Relaxed structures: IrAgCu2

Hydrostatic pressure was applied to IrAgCu2. The atoms and the lattice relaxed at each pressure.

IrAgCu2 (P4/mmm), relaxed in r2SCAN (our DFT code):
{"group": "P4/mmm", "cell": {"a": 2.723, "c": 7.367}, "sites": [["Ag", "1d", 0.5, 0.5, 0.5], ["Cu", "2g", 0, 0, 0.238], ["Ir", "1c", 0.5, 0.5, 0]]}

IrAgCu2 (P4/mmm), relaxed in PBEsol (our DFT code):
{"group": "P4/mmm", "cell": {"a": 2.703, "c": 7.341}, "sites": [["Ag", "1d", 0.5, 0.5, 0.5], ["Cu", "2g", 0, 0, 0.2395], ["Ir", "1c", 0.5, 0.5, 0]]}

IrAgCu2 (P4/mmm), relaxed in LDA (GPAW):
{"group": "P4/mmm", "cell": {"a": 2.679, "c": 7.258}, "sites": [["Ag", "1d", 0.5, 0.5, 0.5], ["Cu", "2g", 0, 0, 0.2409], ["Ir", "1c", 0.5, 0.5, 0]]}

IrAgCu2 (P4/mmm), relaxed in r2SCAN+SOC (our DFT code):
{"group": "P4/mmm", "cell": {"a": 2.722, "c": 7.38}, "sites": [["Ag", "1d", 0.5, 0.5, 0.5], ["Cu", "2g", 0, 0, 0.2382], ["Ir", "1c", 0.5, 0.5, 0]]}

IrAgCu2 (P4/mmm), relaxed in HSE06 (our DFT code):
{"group": "P4/mmm", "cell": {"a": 2.705, "c": 7.588}, "sites": [["Ag", "1d", 0.5, 0.5, 0.5], ["Cu", "2g", 0, 0, 0.2373], ["Ir", "1c", 0.5, 0.5, 0]]}

IrAgCu2 (P4/mmm), relaxed in HISS (our DFT code):
{"group": "P4/mmm", "cell": {"a": 2.694, "c": 7.615}, "sites": [["Ag", "1d", 0.5, 0.5, 0.5], ["Cu", "2g", 0, 0, 0.2369], ["Ir", "1c", 0.5, 0.5, 0]]}

IrAgCu2 (P4/mmm), at 2.5 GPa, relaxed in r2SCAN (our DFT code):
{"group": "P4/mmm", "cell": {"a": 2.714, "c": 7.311}, "sites": [["Ag", "1d", 0.5, 0.5, 0.5], ["Cu", "2g", 0, 0, 0.239], ["Ir", "1c", 0.5, 0.5, 0]]}

IrAgCu2 (P4/mmm), at 2.5 GPa, relaxed in PBEsol (our DFT code):
{"group": "P4/mmm", "cell": {"a": 2.695, "c": 7.287}, "sites": [["Ag", "1d", 0.5, 0.5, 0.5], ["Cu", "2g", 0, 0, 0.2403], ["Ir", "1c", 0.5, 0.5, 0]]}

IrAgCu2 (P4/mmm), at 2.5 GPa, relaxed in LDA (GPAW):
{"group": "P4/mmm", "cell": {"a": 2.672, "c": 7.212}, "sites": [["Ag", "1d", 0.5, 0.5, 0.5], ["Cu", "2g", 0, 0, 0.2415], ["Ir", "1c", 0.5, 0.5, 0]]}

IrAgCu2 (P4/mmm), at 2.5 GPa, relaxed in r2SCAN+SOC (our DFT code):
{"group": "P4/mmm", "cell": {"a": 2.713, "c": 7.321}, "sites": [["Ag", "1d", 0.5, 0.5, 0.5], ["Cu", "2g", 0, 0, 0.2392], ["Ir", "1c", 0.5, 0.5, 0]]}

IrAgCu2 (P4/mmm), at 2.5 GPa, relaxed in HSE06 (our DFT code):
{"group": "P4/mmm", "cell": {"a": 2.698, "c": 7.51}, "sites": [["Ag", "1d", 0.5, 0.5, 0.5], ["Cu", "2g", 0, 0, 0.2383], ["Ir", "1c", 0.5, 0.5, 0]]}

IrAgCu2 (P4/mmm), at 2.5 GPa, relaxed in HISS (our DFT code):
{"group": "P4/mmm", "cell": {"a": 2.686, "c": 7.544}, "sites": [["Ag", "1d", 0.5, 0.5, 0.5], ["Cu", "2g", 0, 0, 0.2379], ["Ir", "1c", 0.5, 0.5, 0]]}

IrAgCu2 (P4/mmm), at 5 GPa, relaxed in r2SCAN (our DFT code):
{"group": "P4/mmm", "cell": {"a": 2.707, "c": 7.251}, "sites": [["Ag", "1d", 0.5, 0.5, 0.5], ["Cu", "2g", 0, 0, 0.2398], ["Ir", "1c", 0.5, 0.5, 0]]}

IrAgCu2 (P4/mmm), at 5 GPa, relaxed in PBEsol (our DFT code):
{"group": "P4/mmm", "cell": {"a": 2.688, "c": 7.237}, "sites": [["Ag", "1d", 0.5, 0.5, 0.5], ["Cu", "2g", 0, 0, 0.241], ["Ir", "1c", 0.5, 0.5, 0]]}

IrAgCu2 (P4/mmm), at 5 GPa, relaxed in LDA (GPAW):
{"group": "P4/mmm", "cell": {"a": 2.665, "c": 7.166}, "sites": [["Ag", "1d", 0.5, 0.5, 0.5], ["Cu", "2g", 0, 0, 0.2421], ["Ir", "1c", 0.5, 0.5, 0]]}

IrAgCu2 (P4/mmm), at 5 GPa, relaxed in r2SCAN+SOC (our DFT code):
{"group": "P4/mmm", "cell": {"a": 2.706, "c": 7.267}, "sites": [["Ag", "1d", 0.5, 0.5, 0.5], ["Cu", "2g", 0, 0, 0.24], ["Ir", "1c", 0.5, 0.5, 0]]}

IrAgCu2 (P4/mmm), at 5 GPa, relaxed in HSE06 (our DFT code):
{"group": "P4/mmm", "cell": {"a": 2.693, "c": 7.43}, "sites": [["Ag", "1d", 0.5, 0.5, 0.5], ["Cu", "2g", 0, 0, 0.2392], ["Ir", "1c", 0.5, 0.5, 0]]}

IrAgCu2 (P4/mmm), at 5 GPa, relaxed in HISS (our DFT code):
{"group": "P4/mmm", "cell": {"a": 2.679, "c": 7.472}, "sites": [["Ag", "1d", 0.5, 0.5, 0.5], ["Cu", "2g", 0, 0, 0.2389], ["Ir", "1c", 0.5, 0.5, 0]]}

IrAgCu2 (P4/mmm), at 10 GPa, relaxed in r2SCAN (our DFT code):
{"group": "P4/mmm", "cell": {"a": 2.695, "c": 7.15}, "sites": [["Ag", "1d", 0.5, 0.5, 0.5], ["Cu", "2g", 0, 0, 0.2411], ["Ir", "1c", 0.5, 0.5, 0]]}

IrAgCu2 (P4/mmm), at 10 GPa, relaxed in PBEsol (our DFT code):
{"group": "P4/mmm", "cell": {"a": 2.676, "c": 7.143}, "sites": [["Ag", "1d", 0.5, 0.5, 0.5], ["Cu", "2g", 0, 0, 0.2422], ["Ir", "1c", 0.5, 0.5, 0]]}

IrAgCu2 (P4/mmm), at 10 GPa, relaxed in LDA (GPAW):
{"group": "P4/mmm", "cell": {"a": 2.653, "c": 7.084}, "sites": [["Ag", "1d", 0.5, 0.5, 0.5], ["Cu", "2g", 0, 0, 0.2432], ["Ir", "1c", 0.5, 0.5, 0]]}

IrAgCu2 (P4/mmm), at 10 GPa, relaxed in r2SCAN+SOC (our DFT code):
{"group": "P4/mmm", "cell": {"a": 2.692, "c": 7.171}, "sites": [["Ag", "1d", 0.5, 0.5, 0.5], ["Cu", "2g", 0, 0, 0.2413], ["Ir", "1c", 0.5, 0.5, 0]]}

IrAgCu2 (P4/mmm), at 10 GPa, relaxed in HSE06 (our DFT code):
{"group": "P4/mmm", "cell": {"a": 2.686, "c": 7.272}, "sites": [["Ag", "1d", 0.5, 0.5, 0.5], ["Cu", "2g", 0, 0, 0.2407], ["Ir", "1c", 0.5, 0.5, 0]]}

IrAgCu2 (P4/mmm), at 10 GPa, relaxed in HISS (our DFT code):
{"group": "P4/mmm", "cell": {"a": 2.669, "c": 7.338}, "sites": [["Ag", "1d", 0.5, 0.5, 0.5], ["Cu", "2g", 0, 0, 0.2404], ["Ir", "1c", 0.5, 0.5, 0]]}
